Computed properties of CdSnP2 (P3m1)

The starting structure is that of GaN (P6_3mc), with Ga replaced by equal parts of Cd and Sn and N replaced by P in one ordered arrangement.

Structure relaxed by PBEsol in the program GPAW. Relaxed separately: the machine-learned potential PET-OMat-S.

Computing times, on virtual CPUs of a shared server
Method | k-points | One run
PBEsol (GPAW) | 11×11×6 | 2.2 min on 2 CPUs
PET-OMat-S | n/a | under 1 s on 1 CPU
One run is the wall time to compute the 4-atom cell from scratch, at fixed geometry with those k-points, plus any analysis of its bands, orbitals and charges, which differs between methods.

The density of states is a broadened average over interpolated bands, and can be 20% or more from the value at the Fermi level itself. The formation energy's elemental references include orthorhombic P. The Fermi velocity is from interpolated bands, which at times puts it 10 to 20% too low.

data_CdSnP2
_symmetry_space_group_name_H-M 'P3m1'
_symmetry_Int_Tables_number 156
_cell_length_a 4.144
_cell_length_b 4.144
_cell_length_c 6.784
_cell_angle_alpha 90
_cell_angle_beta 90
_cell_angle_gamma 120
loop_
_atom_site_label
_atom_site_fract_x
_atom_site_fract_y
_atom_site_fract_z
P1 0.3333 0.6667 0.8834
P2 0 0 0.3658
Cd1 0 0 0.9792
Sn1 0.3333 0.6667 0.5216

At 0 K, PBEsol finds no imaginary vibration at the zone centre.

Property | PBEsol | PET-OMat-S
Formation energy (eV/atom) | −0.014 | −0.038
Volume per atom (Å³) | 25.22 | 26.59
Bulk modulus (GPa) | n/a | 51
Density of states at E_F (states/eV per atom) | 0.17 | n/a
Highest phonon at Γ (cm⁻¹) | 326 | 309
Mean Fermi velocity (10⁵ m/s) | 3.0 | n/a

It has no band gap in PBEsol.

A sample of this composition has been made, with a cell that fits I-42d (quoted by Martinez et al., 2015).